Relaxed structures: BiAlO3

In BiAlO3, one Bi atom in 8 was replaced by Na, Se or Ta. All runs used one cell of 40 atoms, in which the atoms and the lattice relaxed.

Na substituting for Bi in BiAlO3 (R3c), 1 in 8, relaxed in r2SCAN (VASP):
{"group": "R3", "cell": {"a": 10.685, "c": 13.167}, "sites": [["Al", "3a", 0, 0, 0.2154], ["Al", "3a", 0, 0, 0.7211], ["Al", "9b", 0.0075, 0.504, 0.7208], ["Al", "9b", 0.1668, 0.8293, 0.5554], ["Bi", "3a", 0, 0, 0.4902], ["Bi", "9b", 0.0061, 0.5036, 0.9896], ["Bi", "9b", 0.1667, 0.3355, 0.8263], ["Na", "3a", 0, 0, 0.9815], ["O", "9b", 0.0028, 0.2796, 0.9622], ["O", "9b", 0.0056, 0.2253, 0.4609], ["O", "9b", 0.006, 0.7249, 0.4597], ["O", "9b", 0.0089, 0.7806, 0.9586], ["O", "9b", 0.0515, 0.89, 0.6267], ["O", "9b", 0.0579, 0.1693, 0.137], ["O", "9b", 0.1706, 0.1097, 0.297], ["O", "9b", 0.1717, 0.0559, 0.7934]]}

Na substituting for Bi in BiAlO3 (R3c), 1 in 8, relaxed in PBEsol (VASP):
{"group": "R3", "cell": {"a": 10.681, "c": 13.124}, "sites": [["Al", "3a", 0, 0, 0.2167], ["Al", "3a", 0, 0, 0.7203], ["Al", "9b", 0.0068, 0.5038, 0.7208], ["Al", "9b", 0.1665, 0.8292, 0.555], ["Bi", "3a", 0, 0, 0.4875], ["Bi", "9b", 0.0063, 0.5034, 0.9871], ["Bi", "9b", 0.1669, 0.3353, 0.8245], ["Na", "3a", 0, 0, 0.9814], ["O", "9b", 0.0017, 0.2799, 0.9636], ["O", "9b", 0.0049, 0.2236, 0.4624], ["O", "9b", 0.0068, 0.7239, 0.4596], ["O", "9b", 0.0095, 0.7819, 0.9585], ["O", "9b", 0.0487, 0.8875, 0.6267], ["O", "9b", 0.0589, 0.1703, 0.1386], ["O", "9b", 0.1702, 0.1094, 0.2986], ["O", "9b", 0.1719, 0.054, 0.7931]]}

Se substituting for Bi in BiAlO3 (R3c), 1 in 8, spin-polarized, relaxed in r2SCAN (VASP):
{"group": "R3", "cell": {"a": 10.732, "c": 13.421}, "sites": [["Al", "3a", 0, 0, 0.228], ["Al", "3a", 0, 0, 0.7207], ["Al", "9b", 0.166, 0.3338, 0.5559], ["Al", "9b", 0.1668, 0.3338, 0.051], ["Bi", "3a", 0, 0, 0.4978], ["Bi", "9b", 0.0003, 0.5012, 0.9974], ["Bi", "9b", 0.0119, 0.5079, 0.4982], ["O", "9b", 0.0036, 0.2386, 0.4591], ["O", "9b", 0.0044, 0.739, 0.4579], ["O", "9b", 0.006, 0.2697, 0.9588], ["O", "9b", 0.0065, 0.7605, 0.9572], ["O", "9b", 0.0663, 0.9054, 0.6262], ["O", "9b", 0.0676, 0.1538, 0.121], ["O", "9b", 0.1717, 0.0981, 0.2913], ["O", "9b", 0.1723, 0.0735, 0.7924], ["Se", "3a", 0, 0, 0.0251]]}

Se substituting for Bi in BiAlO3 (R3c), 1 in 8, spin-polarized, relaxed in PBEsol (VASP):
{"group": "R3", "cell": {"a": 10.711, "c": 13.339}, "sites": [["Al", "3a", 0, 0, 0.228], ["Al", "3a", 0, 0, 0.7205], ["Al", "9b", 0.1662, 0.3343, 0.5554], ["Al", "9b", 0.1667, 0.833, 0.0513], ["Bi", "3a", 0, 0, 0.4941], ["Bi", "9b", 0.011, 0.508, 0.4951], ["Bi", "9b", 0.1671, 0.8329, 0.3271], ["O", "9b", 0.003, 0.2325, 0.4607], ["O", "9b", 0.0045, 0.7325, 0.4594], ["O", "9b", 0.0054, 0.2752, 0.9604], ["O", "9b", 0.0067, 0.7696, 0.9581], ["O", "9b", 0.0606, 0.8993, 0.627], ["O", "9b", 0.0619, 0.1538, 0.122], ["O", "9b", 0.1718, 0.1041, 0.2927], ["O", "9b", 0.1724, 0.0674, 0.7927], ["Se", "3a", 0, 0, 0.0229]]}

Ta substituting for Bi in BiAlO3 (R3c), 1 in 8, spin-polarized, relaxed in r2SCAN (VASP):
{"group": "R3", "cell": {"a": 10.697, "c": 13.281}, "sites": [["Al", "3a", 0, 0, 0.2248], ["Al", "3a", 0, 0, 0.7211], ["Al", "9b", 0.0023, 0.5011, 0.721], ["Al", "9b", 0.1683, 0.831, 0.5541], ["Bi", "3a", 0, 0, 0.4934], ["Bi", "9b", 0.0058, 0.5022, 0.4929], ["Bi", "9b", 0.1622, 0.3348, 0.3254], ["O", "9b", 0.0027, 0.7252, 0.462], ["O", "9b", 0.0042, 0.7982, 0.9614], ["O", "9b", 0.0045, 0.278, 0.9603], ["O", "9b", 0.0054, 0.2305, 0.4595], ["O", "9b", 0.0526, 0.1585, 0.1257], ["O", "9b", 0.0598, 0.8961, 0.6262], ["O", "9b", 0.1732, 0.064, 0.7904], ["O", "9b", 0.1746, 0.1119, 0.2938], ["Ta", "3a", 0, 0, 0.0139]]}

Ta substituting for Bi in BiAlO3 (R3c), 1 in 8, spin-polarized, relaxed in PBEsol (VASP):
{"group": "R3", "cell": {"a": 10.685, "c": 13.216}, "sites": [["Al", "3a", 0, 0, 0.2259], ["Al", "3a", 0, 0, 0.7209], ["Al", "9b", 0.0021, 0.5009, 0.7206], ["Al", "9b", 0.1688, 0.831, 0.5539], ["Bi", "3a", 0, 0, 0.4899], ["Bi", "9b", 0.0063, 0.5018, 0.4887], ["Bi", "9b", 0.1627, 0.3363, 0.3222], ["O", "9b", 0.0014, 0.7225, 0.464], ["O", "9b", 0.0023, 0.8043, 0.9644], ["O", "9b", 0.005, 0.2294, 0.4606], ["O", "9b", 0.0052, 0.2796, 0.9607], ["O", "9b", 0.0486, 0.156, 0.1251], ["O", "9b", 0.0595, 0.8946, 0.6277], ["O", "9b", 0.1728, 0.0636, 0.7916], ["O", "9b", 0.1749, 0.1148, 0.2946], ["Ta", "3a", 0, 0, 0.0123]]}
